Relaxed structures: BiNiO3

In BiNiO3, every Ni atom was replaced by Fe or Co. Each began in the structure of BiNiO3, and the atoms and the lattice relaxed within its symmetry.

BiFeO3 (R3c), held on the lattice of BiNiO3, spin-polarized, relaxed in PBE (VASP):
{"group": "R3c", "cell": {"a": 5.507, "c": 13.405}, "sites": [["Bi", "6a", 0, 0, 0.4894], ["Fe", "6a", 0, 0, 0.2159], ["O", "18b", 0.1068, 0.3451, 0.2906]]}
